Relaxed structures: Cu2InAlO4

In Cu2InAlO4, one In atom in 4 was replaced by Zn, Ga or Ge. All runs used one cell of 32 atoms, in which the atoms and the lattice relaxed.

Cu2InAlO4 (Imm2), relaxed in r2SCAN:
{"group": "Imm2", "cell": {"a": 3.057, "b": 22.766, "c": 5.408}, "sites": [["Al", "4d", 0, 0.1257, 0], ["Cu", "2a", 0, 0, 0.289], ["Cu", "2b", 0, 0.5, 0.3635], ["Cu", "4d", 0, 0.2508, 0.6727], ["In", "4d", 0, 0.3754, 0.0011], ["O", "4d", 0, 0.0807, 0.2962], ["O", "4d", 0, 0.17, 0.7027], ["O", "4d", 0, 0.3312, 0.6418], ["O", "4d", 0, 0.4187, 0.3592]]}

Cu2InAlO4 (Imm2), relaxed in HSE06:
{"group": "Imm2", "cell": {"a": 3.07, "b": 22.781, "c": 5.405}, "sites": [["Al", "4d", 0, 0.1255, 0], ["Cu", "2a", 0, 0, 0.2962], ["Cu", "2b", 0, 0.5, 0.3569], ["Cu", "4d", 0, 0.2508, 0.6726], ["In", "4d", 0, 0.3752, 0.001], ["O", "4d", 0, 0.0809, 0.2981], ["O", "4d", 0, 0.1698, 0.7014], ["O", "4d", 0, 0.3314, 0.6424], ["O", "4d", 0, 0.4186, 0.358]]}

Cu2InAlO4 (Imm2), relaxed in PBE0-1/3:
{"group": "Imm2", "cell": {"a": 3.059, "b": 22.727, "c": 5.382}, "sites": [["Al", "4d", 0, 0.3745, 0], ["Cu", "2a", 0, 0, 0.3552], ["Cu", "2b", 0, 0.5, 0.298], ["Cu", "4d", 0, 0.2492, 0.6726], ["In", "4d", 0, 0.1248, 0.001], ["O", "4d", 0, 0.0814, 0.3577], ["O", "4d", 0, 0.1686, 0.6426], ["O", "4d", 0, 0.3302, 0.7011], ["O", "4d", 0, 0.4191, 0.2985]]}

Zn substituting for In in Cu2InAlO4 (Imm2), 1 in 4, spin-polarized, relaxed in r2SCAN:
32
Lattice="-6.0358 0 0 3.0179 -0.0042 5.3779 -1.5089 11.3474 -2.6977" pbc="T T T"
O -4.526 9.539 -1.099
O -1.509 9.539 -1.101
Al -6.037 2.853 -0.012
Al -3.017 2.853 -0.012
In -3.017 8.525 0.007
In -0.001 8.521 0.004
O -1.509 3.831 0.746
O -4.527 3.845 0.753
Cu -4.525 5.649 0.91
Cu -1.51 5.627 0.909
O -4.526 7.481 1.092
O -1.51 7.47 1.091
Cu -3.001 0.035 1.554
Cu -0.017 0.035 1.553
O -2.98 1.84 1.602
O -0.038 1.84 1.602
O -3.016 9.51 1.937
O -0.001 9.498 1.935
In -4.527 2.824 2.682
Zn -1.509 2.824 2.685
Al -1.509 8.486 2.692
Al 1.509 8.487 2.693
O -3.016 7.498 3.456
O -0.002 7.497 3.459
Cu -2.997 5.655 3.612
Cu -0.021 5.655 3.615
O -2.982 3.843 3.745
O -0.036 3.843 3.745
O -1.509 1.837 4.613
O 1.509 1.822 4.606
Cu -1.508 0.023 4.68
Cu 1.508 -0.001 4.657

Zn substituting for In in Cu2InAlO4 (Imm2), 1 in 4, spin-polarized, relaxed in PBEsol:
32
Lattice="-6.0377 -0.0002 -0.0004 3.0192 -0.0043 5.3797 -1.5094 11.3241 -2.6989" pbc="T T T"
O -4.529 9.526 -1.101
O -1.509 9.527 -1.102
Al -6.038 2.846 -0.013
Al -3.018 2.846 -0.012
In -3.017 8.51 0.006
In -0.001 8.503 0.003
O -1.51 3.824 0.749
O -4.528 3.837 0.751
Cu -4.525 5.637 0.905
Cu -1.512 5.616 0.897
O -1.511 7.447 1.089
O -4.526 7.459 1.091
Cu -3.007 0.035 1.543
Cu -0.012 0.036 1.543
O -2.975 1.835 1.606
O -0.044 1.836 1.606
O -3.017 9.493 1.939
O -0.001 9.481 1.938
In -4.528 2.818 2.683
Zn -1.509 2.823 2.685
Al -1.509 8.466 2.693
Al 1.51 8.469 2.694
O -3.018 7.478 3.456
O 0 7.478 3.46
Cu -3.004 5.644 3.619
Cu -0.014 5.645 3.623
O -2.978 3.837 3.744
O -0.041 3.837 3.744
O -1.509 1.83 4.611
O 1.51 1.815 4.61
Cu -1.508 0.022 4.694
Cu 1.508 -0.002 4.671

Zn substituting for In in Cu2InAlO4 (Imm2), 1 in 4, spin-polarized, relaxed in HSE06:
32
Lattice="-6.0563 -0.0002 -0.0101 3.0371 0.0156 5.3957 -1.5183 11.3327 -2.6652" pbc="T T T"
O -4.541 9.515 -1.056
O -1.515 9.524 -1.057
Al -6.061 2.858 -0.025
Al -3.021 2.851 -0.014
In -3.027 8.514 0.048
In 0 8.513 0.052
O -4.542 3.843 0.741
O -1.51 3.833 0.734
Cu -4.538 5.65 0.94
Cu -1.515 5.632 0.942
O -4.538 7.489 1.133
O -1.516 7.483 1.136
Cu -3.003 0.033 1.599
Cu 0.002 0.038 1.562
O -2.993 1.846 1.605
O -0.028 1.841 1.604
O -3.026 9.52 1.977
O 0.001 9.496 1.98
In -4.536 2.825 2.674
Zn -1.513 2.834 2.674
Al -1.507 8.502 2.74
Al 1.515 8.499 2.743
O -3.022 7.51 3.508
O 0.007 7.503 3.519
Cu -3.003 5.666 3.627
Cu -0.013 5.66 3.637
O -2.992 3.859 3.736
O -0.024 3.851 3.742
Cu 1.515 0.016 4.625
O 1.521 1.844 4.61
O -1.511 1.854 4.621
Cu -1.52 0.047 4.687

Ga substituting for In in Cu2InAlO4 (Imm2), 1 in 4, relaxed in r2SCAN:
32
Lattice="-6.0436 -0.0002 0 3.0218 -0.0116 5.3193 -1.5105 11.3835 -2.6841" pbc="T T T"
O -4.531 9.572 -1.095
O -1.512 9.568 -1.097
Al -6.044 2.857 -0.011
Al -3.021 2.857 -0.011
In -3.022 8.532 -0.012
In 0.001 8.545 -0.012
O -4.533 3.813 0.73
O -1.51 3.828 0.824
Cu -4.536 5.648 0.907
Cu -1.508 5.654 0.963
O -4.535 7.485 1.063
O -1.508 7.494 1.065
Cu -2.967 0.027 1.596
Cu -0.054 0.025 1.594
O -2.926 1.868 1.645
O -0.095 1.867 1.645
O -3.023 9.531 1.897
O 0.002 9.535 1.898
Al -1.511 8.523 2.645
Al 1.512 8.514 2.646
Ga -1.511 2.829 2.657
In 1.511 2.831 2.655
O -3.019 7.518 3.399
O -0.002 7.516 3.396
Cu -2.963 5.675 3.512
Cu -0.059 5.674 3.508
O -2.926 3.824 3.65
O -0.096 3.824 3.65
Cu -1.513 0 4.545
O -1.511 1.846 4.476
Cu 1.513 0.004 4.588
O 1.511 1.862 4.572

Ga substituting for In in Cu2InAlO4 (Imm2), 1 in 4, relaxed in PBEsol:
32
Lattice="-6.0475 -0.0003 0 3.0237 -0.011 5.3259 -1.5114 11.3553 -2.6863" pbc="T T T"
O -4.534 9.554 -1.095
O -1.513 9.55 -1.097
Al -6.048 2.849 -0.011
Al -3.023 2.85 -0.011
In -3.024 8.51 -0.011
In 0.001 8.523 -0.011
O -4.536 3.808 0.731
O -1.511 3.82 0.824
Cu -4.538 5.633 0.91
Cu -1.509 5.637 0.968
O -4.538 7.46 1.066
O -1.509 7.468 1.067
Cu -2.969 0.028 1.591
Cu -0.054 0.026 1.589
O -2.929 1.859 1.646
O -0.094 1.858 1.646
O -3.025 9.513 1.902
O 0.002 9.515 1.902
Al -1.512 8.503 2.649
Al 1.513 8.494 2.65
Ga -1.512 2.823 2.661
In 1.512 2.826 2.659
O -3.021 7.496 3.402
O -0.002 7.494 3.399
Cu -2.962 5.662 3.513
Cu -0.062 5.661 3.509
O -2.928 3.822 3.656
O -0.096 3.822 3.656
O -1.512 1.84 4.484
Cu -1.514 0.002 4.559
Cu 1.514 0.004 4.602
O 1.512 1.853 4.578

Ga substituting for In in Cu2InAlO4 (Imm2), 1 in 4, relaxed in HSE06:
32
Lattice="-6.0657 -0.0002 0 3.0329 -0.0112 5.3227 -1.5162 11.3882 -2.6851" pbc="T T T"
O -4.548 9.57 -1.088
O -1.517 9.568 -1.089
Al -6.067 2.854 -0.01
Al -3.032 2.855 -0.01
In -3.033 8.535 -0.012
In 0 8.546 -0.012
O -4.549 3.811 0.735
O -1.516 3.826 0.825
Cu -4.551 5.652 0.9
Cu -1.515 5.658 0.944
O -4.551 7.495 1.057
O -1.514 7.502 1.058
Cu -2.988 0.026 1.627
Cu -0.045 0.025 1.626
O -2.94 1.873 1.653
O -0.092 1.872 1.653
O -3.034 9.534 1.893
O 0.001 9.537 1.894
Al -1.517 8.528 2.647
Al 1.517 8.521 2.647
Ga -1.516 2.834 2.66
In 1.516 2.836 2.657
O -3.031 7.524 3.404
O -0.001 7.523 3.402
Cu -2.987 5.678 3.527
Cu -0.046 5.677 3.524
O -2.941 3.823 3.651
O -0.092 3.822 3.651
Cu -1.518 -0.001 4.52
O -1.516 1.849 4.475
Cu 1.518 0.003 4.561
O 1.517 1.863 4.57

Ga substituting for In in Cu2InAlO4 (Imm2), 1 in 4, relaxed in PBE0-1/3:
32
Lattice="-6.0456 -0.0001 0 3.0228 -0.0111 5.3021 -1.5111 11.3617 -2.6745" pbc="T T T"
O -4.533 9.548 -1.082
O -1.512 9.546 -1.083
Al -6.047 2.847 -0.01
Al -3.022 2.848 -0.01
In -3.023 8.517 -0.012
In 0 8.526 -0.012
O -4.534 3.802 0.733
O -1.511 3.817 0.823
Cu -4.536 5.64 0.891
Cu -1.51 5.646 0.933
O -4.536 7.478 1.051
O -1.51 7.485 1.052
Cu -2.978 0.026 1.625
Cu -0.044 0.025 1.624
O -2.93 1.869 1.649
O -0.092 1.868 1.649
O -3.024 9.511 1.885
O 0.001 9.514 1.886
Ga -1.511 2.828 2.65
In 1.511 2.829 2.647
Al -1.512 8.507 2.637
Al 1.512 8.5 2.637
O -3.022 7.507 3.393
O -0.001 7.506 3.39
Cu -2.979 5.665 3.519
Cu -0.043 5.664 3.517
O -2.931 3.814 3.636
O -0.092 3.813 3.636
Cu -1.513 -0.001 4.498
Cu 1.512 0.003 4.54
O -1.511 1.845 4.455
O 1.512 1.858 4.551

Ge substituting for In in Cu2InAlO4 (Imm2), 1 in 4, relaxed in r2SCAN:
32
Lattice="-6.0614 -0.0001 0.0002 3.0305 -0.0077 5.352 -1.5152 11.4245 -2.6922" pbc="T T T"
O -4.546 9.594 -1.102
O -1.516 9.591 -1.102
Al -3.028 2.871 -0.003
Al -0.003 2.87 -0.003
In -3.032 8.568 -0.008
In 0.001 8.576 -0.007
O -4.546 3.826 0.746
O -1.516 3.848 0.823
Cu -4.549 5.674 0.909
Cu -1.513 5.69 0.925
O -4.548 7.518 1.072
O -1.514 7.529 1.073
Cu -3.025 0.011 1.556
Cu -0.007 0.009 1.557
O -2.956 1.858 1.637
O -0.075 1.857 1.637
O -3.033 9.561 1.911
O 0.002 9.569 1.91
Ge -1.515 2.84 2.684
In 1.515 2.843 2.678
Al 1.516 8.545 2.664
Al -1.516 8.551 2.664
O -3.03 7.555 3.423
O -0.001 7.556 3.42
Cu -3.013 5.717 3.58
Cu -0.017 5.718 3.576
O -2.958 3.862 3.706
O -0.073 3.862 3.706
O -1.515 1.855 4.517
Cu -1.517 -0.006 4.621
Cu 1.517 0.003 4.626
O 1.515 1.874 4.604

Ge substituting for In in Cu2InAlO4 (Imm2), 1 in 4, relaxed in PBEsol:
32
Lattice="-6.0644 -0.0001 0.0001 3.0321 -0.0053 5.3626 -1.5158 11.3901 -2.6926" pbc="T T T"
O -4.548 9.569 -1.101
O -1.516 9.568 -1.101
Al -3.031 2.861 -0.003
Al -0.002 2.86 -0.003
In -3.033 8.543 -0.004
In 0.001 8.55 -0.003
O -4.549 3.823 0.748
O -1.516 3.84 0.822
Cu -4.552 5.659 0.911
Cu -1.512 5.67 0.923
O -4.55 7.491 1.079
O -1.514 7.5 1.079
Cu -3.027 0.011 1.546
Cu -0.007 0.009 1.547
O -2.964 1.844 1.634
O -0.068 1.843 1.634
O -3.034 9.538 1.92
O 0.002 9.545 1.919
Ge -1.516 2.836 2.687
In 1.516 2.838 2.684
Al -1.516 8.527 2.673
Al 1.517 8.522 2.673
O -3.032 7.532 3.433
O 0 7.532 3.43
Cu -3.018 5.705 3.597
Cu -0.014 5.704 3.592
O -2.966 3.864 3.72
O -0.066 3.864 3.72
O -1.515 1.846 4.536
Cu -1.517 -0.003 4.643
Cu 1.518 0.004 4.646
O 1.516 1.863 4.614

Ge substituting for In in Cu2InAlO4 (Imm2), 1 in 4, relaxed in HSE06:
32
Lattice="-6.0878 0.001 0.007 3.0377 -0.0075 5.3485 -1.5208 11.4279 -2.689" pbc="T T T"
O -4.566 9.59 -1.087
O -1.523 9.59 -1.091
Al -3.042 2.868 0.001
Al -0.005 2.869 -0.001
In -3.046 8.568 -0.005
In -0.001 8.576 -0.007
O -4.575 3.824 0.754
O -1.542 3.845 0.831
Cu -4.577 5.678 0.914
Cu -1.531 5.693 0.928
O -4.571 7.527 1.071
O -1.523 7.538 1.069
Cu -3.04 0.01 1.595
Cu -0.013 0.008 1.603
O -2.97 1.867 1.649
O -0.074 1.862 1.646
O -3.049 9.563 1.909
O -0.002 9.571 1.905
Ge -1.525 2.845 2.687
In 1.52 2.847 2.677
Al -4.57 8.554 2.669
Al -1.527 8.557 2.666
O -3.049 7.563 3.429
O -0.005 7.562 3.422
Cu -3.032 5.721 3.583
Cu -0.019 5.719 3.578
O -2.98 3.861 3.708
O -0.08 3.854 3.7
O -1.506 1.859 4.509
Cu -1.514 -0.006 4.58
Cu 1.519 0.003 4.589
O 1.524 1.876 4.598
